Relaxed structures: WO3

Biaxial strain was applied to WO3 in the (001) plane. Positive strain is tensile. The atoms and the rest of the lattice relaxed, so that the only stress is the imposed one.

WO3 (P4/nmm), -1% biaxial strain in the (001) plane, relaxed in PBEsol (VASP):
{"group": "P4/nmm", "origin": 2, "cell": {"a": 5.284, "c": 3.949}, "sites": [["O", "2c", 0.25, 0.25, 0.5152], ["O", "4d", 0, 0, 0], ["W", "2c", 0.25, 0.25, 0.0685]]}

WO3 (P4/nmm), -1% biaxial strain in the (001) plane, relaxed in LDA (Quantum ESPRESSO):
{"group": "P4/nmm", "origin": 2, "cell": {"a": 5.252, "c": 3.908}, "sites": [["O", "2c", 0.25, 0.25, 0.52], ["O", "4d", 0, 0, 0], ["W", "2c", 0.25, 0.25, 0.0697]]}

WO3 (P4/nmm), -1% biaxial strain in the (001) plane, relaxed in r2SCAN (VASP):
{"group": "P4/nmm", "origin": 2, "cell": {"a": 5.274, "c": 3.991}, "sites": [["O", "2c", 0.25, 0.25, 0.5126], ["O", "4d", 0, 0, 0], ["W", "2c", 0.25, 0.25, 0.074]]}

WO3 (P4/nmm), -1% biaxial strain in the (001) plane, relaxed in PBE (CP2K):
{"group": "P4/nmm", "origin": 2, "cell": {"a": 5.27, "c": 4.028}, "sites": [["O", "2c", 0.25, 0.25, 0.5069], ["O", "4d", 0, 0, 0], ["W", "2c", 0.25, 0.25, 0.0751]]}

WO3 (P4/nmm), -2% biaxial strain in the (001) plane, relaxed in PBEsol (VASP):
{"group": "P4/nmm", "origin": 2, "cell": {"a": 5.231, "c": 3.994}, "sites": [["O", "2c", 0.25, 0.25, 0.5184], ["O", "4d", 0, 0, 0], ["W", "2c", 0.25, 0.25, 0.0787]]}

WO3 (P4/nmm), -2% biaxial strain in the (001) plane, relaxed in LDA (Quantum ESPRESSO):
{"group": "P4/nmm", "origin": 2, "cell": {"a": 5.199, "c": 3.945}, "sites": [["O", "2c", 0.25, 0.25, 0.5241], ["O", "4d", 0, 0, 0], ["W", "2c", 0.25, 0.25, 0.0799]]}

WO3 (P4/nmm), -2% biaxial strain in the (001) plane, relaxed in r2SCAN (VASP):
{"group": "P4/nmm", "origin": 2, "cell": {"a": 5.221, "c": 4.044}, "sites": [["O", "2c", 0.25, 0.25, 0.5149], ["O", "4d", 0, 0, 0], ["W", "2c", 0.25, 0.25, 0.0837]]}

WO3 (P4/nmm), -2% biaxial strain in the (001) plane, relaxed in PBE (CP2K):
{"group": "P4/nmm", "origin": 2, "cell": {"a": 5.217, "c": 4.098}, "sites": [["O", "2c", 0.25, 0.25, 0.5071], ["O", "4d", 0, 0, 0], ["W", "2c", 0.25, 0.25, 0.0845]]}

WO3 (P4/nmm), -3% biaxial strain in the (001) plane, relaxed in PBEsol (VASP):
{"group": "P4/nmm", "origin": 2, "cell": {"a": 5.178, "c": 4.047}, "sites": [["O", "2c", 0.25, 0.25, 0.5209], ["O", "4d", 0, 0, 0], ["W", "2c", 0.25, 0.25, 0.0887]]}

WO3 (P4/nmm), -3% biaxial strain in the (001) plane, relaxed in LDA (Quantum ESPRESSO):
{"group": "P4/nmm", "origin": 2, "cell": {"a": 5.146, "c": 3.989}, "sites": [["O", "2c", 0.25, 0.25, 0.5278], ["O", "4d", 0, 0, 0], ["W", "2c", 0.25, 0.25, 0.0902]]}

WO3 (P4/nmm), -3% biaxial strain in the (001) plane, relaxed in r2SCAN (VASP):
{"group": "P4/nmm", "origin": 2, "cell": {"a": 5.167, "c": 4.113}, "sites": [["O", "2c", 0.25, 0.25, 0.5159], ["O", "4d", 0, 0, 0], ["W", "2c", 0.25, 0.25, 0.0933]]}

WO3 (P4/nmm), -3% biaxial strain in the (001) plane, relaxed in PBE (CP2K):
{"group": "P4/nmm", "origin": 2, "cell": {"a": 5.163, "c": 4.201}, "sites": [["O", "2c", 0.25, 0.25, 0.5049], ["O", "4d", 0, 0, 0], ["W", "2c", 0.25, 0.25, 0.0946]]}

WO3 (P4/nmm), -3% biaxial strain in the (001) plane, other dimensions held, relaxed in PBEsol (VASP):
{"group": "P4/nmm", "origin": 2, "cell": {"a": 5.178, "c": 3.913}, "sites": [["O", "2c", 0.25, 0.25, 0.53], ["O", "4d", 0, 0, 0], ["W", "2c", 0.25, 0.25, 0.0818]]}

WO3 (P4/nmm), -3% biaxial strain in the (001) plane, other dimensions held, relaxed in LDA (Quantum ESPRESSO):
{"group": "P4/nmm", "origin": 2, "cell": {"a": 5.146, "c": 3.876}, "sites": [["O", "2c", 0.25, 0.25, 0.5353], ["O", "4d", 0, 0, 0], ["W", "2c", 0.25, 0.25, 0.0844]]}

WO3 (P4/nmm), -3% biaxial strain in the (001) plane, other dimensions held, relaxed in r2SCAN (VASP):
{"group": "P4/nmm", "origin": 2, "cell": {"a": 5.167, "c": 3.95}, "sites": [["O", "2c", 0.25, 0.25, 0.5276], ["O", "4d", 0, 0, 0], ["W", "2c", 0.25, 0.25, 0.0861]]}

WO3 (P4/nmm), -3% biaxial strain in the (001) plane, other dimensions held, relaxed in PBE (CP2K):
{"group": "P4/nmm", "origin": 2, "cell": {"a": 5.163, "c": 3.979}, "sites": [["O", "2c", 0.25, 0.25, 0.5222], ["O", "4d", 0, 0, 0], ["W", "2c", 0.25, 0.25, 0.086]]}
